Crystal record: In5As4Sb (I-4m2)

The starting structure is that of InAs (F-43m), with 1/5 of the As replaced by Sb in one ordered arrangement.

The geometry is from PBEsol (VASP, 450 eV cutoff) under symmetry constraints. Values from the machine-learned potential MACE-MPA-0 follow a separate relaxation.

Computing times, on virtual CPUs of a shared server
Method | k-points | One run
PBEsol (VASP) | 6×6×6 | 5 min on 1 CPU
MACE-MPA-0 | n/a | under 1 s on 1 CPU
One run is the wall time to compute the 10-atom cell from scratch, at fixed geometry with those k-points, plus any analysis of its bands, orbitals and charges, which differs between methods.

Property | Method and value
Formation energy (eV/atom) | PBEsol gives −0.157, MACE-MPA-0 gives −0.212
Volume per atom (Å³) | PBEsol gives 29.48, MACE-MPA-0 gives 30.98
Bulk modulus (GPa) | PBEsol gives 53, MACE-MPA-0 gives 49
Highest TO phonon at Γ (cm⁻¹) | PBEsol gives 217, MACE-MPA-0 gives 207

It has no band gap in PBEsol.

The measured band gap is 0.22 eV at 5 K (Jiang et al., 2023; on samples of about this composition whose sites are disordered), while PBEsol gives 0.00 eV.

At 0 K, PBEsol finds no imaginary vibration at the zone centre.

The crystal is tetragonal (I-4m2). Its primitive cell in POSCAR format:
In5As4Sb
1.0
0 -4.3773 0
-4.3773 0 0
2.1886 -2.1886 -15.3853
As In Sb
4 5 1
Direct
0.3957 0.6043 0.2086
0.7985 0.2015 0.4029
0.2015 0.7985 0.5971
0.6043 0.3957 0.7914
0.4443 0.0557 0.1113
0.847 0.653 0.3059
0.25 0.25 0.5
0.653 0.847 0.6941
0.0557 0.4443 0.8887
0 0 0